Computed properties of KIrMnAs2 (I-4m2)

This crystal was built from KCoMnAs2 (I-4m2; itself made from KFe2As2 by substitution) by replacing Co by Ir.

Method
We optimised the atoms and lattice with plane-wave PBEsol, keeping the symmetry. For comparison we relaxed it with the machine-learned potential PET-OMat-S.

Computing times, on virtual CPUs of a shared Intel Xeon (Granite Rapids) server
Method | k-points | One run
PBEsol | 9×9×9 | 3.1 min on 2 CPUs
PET-OMat-S | n/a | under 1 s on 1 CPU
One run is the wall time to compute the 5-atom cell from scratch, at fixed geometry with those k-points, plus any analysis of its bands, orbitals and charges, which differs between methods.

The density of states is a broadened average over interpolated bands, and can be 20% or more from the value at the Fermi level itself. The formation energy's elemental references include antiferromagnetic fcc Mn. Bulk KIrMnAs2 was computed with parallel spins. At its relaxed geometry under PBEsol, the lower of two antiparallel starts ends within 15 meV per magnetic atom, so the true order is left open.

Properties
Property | Method and value
Formation energy (eV/atom) | PBEsol gives −0.373, PET-OMat-S gives −0.406
Spin moment per atom (μB) | PBEsol gives 0.39
Volume per atom (Å³) | PBEsol gives 20.48, PET-OMat-S gives 21.65
Bulk modulus (GPa) | PET-OMat-S gives 39
Density of states at E_F (states/eV per atom) | PBEsol gives 0.36

It has no band gap in PBEsol, and the states at the Fermi level are mainly Mn d and Ir d.

Stability
At 0 K, PET-OMat-S finds no imaginary vibration in a supercell of 20 atoms.

Structure
The crystal is tetragonal (I-4m2). Its primitive cell in POSCAR format:
KIrMnAs2
1.0
3.8652 0 0
0 -3.8652 0
1.9326 -1.9326 -6.8546
K Mn Ir As
1 1 1 2
Direct
0 0 0
0.75 0.25 0.5
0.25 0.75 0.5
0.6434 0.6434 0.7131
0.3566 0.3566 0.2869